Computed properties of BaCaZnSn (F-43m)

This crystal was built from BaCaZnIn (F-43m) by replacing In by Sn.

Method
r2SCAN: meta-GGA DFT (our DFT code), gave the structure
HSE06: hybrid DFT (VASP), at the r2SCAN geometry
PBEsol: plane-wave DFT (our DFT code), relaxed for itself
PET-OMat-S: machine-learned potential, relaxed for itself

Computing times, on virtual CPUs of a shared AMD EPYC server
Method | k-points | One run
r2SCAN (our DFT code) | 9×9×9 | 44 s on 1 CPU
PBEsol (our DFT code) | 9×9×9 | 21 s on 1 CPU
SCAN+rVV10 (VASP) | 9×9×9 | not given
r2SCAN+rVV10 (VASP) | 9×9×9 | not given
HSE06 (VASP) | 8×8×8 | not given
PET-OMat-S | n/a | under 1 s on 1 CPU
One run is the wall time to compute the 4-atom cell from scratch, at fixed geometry with those k-points, plus any analysis of its bands, orbitals and charges, which differs between methods. HSE06 (VASP) takes its exact exchange from every second k-point along each axis.

The HSE06 k-mesh misses a band edge, which was reached by a step of 0.37 eV along the r2SCAN bands.

Structure
The crystal is cubic (F-43m). Its primitive cell in extended XYZ format, in Å:
4
Lattice="0 3.9914 3.9914 3.9914 0 3.9914 3.9914 3.9914 0" pbc="T T T"
Ca 3.991 3.991 3.991
Zn 5.987 5.987 5.987
Sn 1.996 1.996 1.996
Ba 0 0 0

Stability
At 0 K, PBEsol finds no imaginary vibration at the zone centre.

Properties
Property | r2SCAN | HSE06 | PBEsol | PET-OMat-S
Band gap (eV) | 0.15 | 0.29 | 0.00 | n/a
Formation energy (eV/atom) | −0.503 | n/a | −0.468 | −0.458
Volume per atom (Å³) | 31.80 | n/a | 30.23 | 32.48
Bulk modulus (GPa) | n/a | n/a | 33 | 28
Shear modulus (GPa) | n/a | n/a | 21 | 15
Debye temperature from elasticity (K) | n/a | n/a | 216 | 189
Highest TO phonon at Γ (cm⁻¹) | n/a | n/a | 135 | 120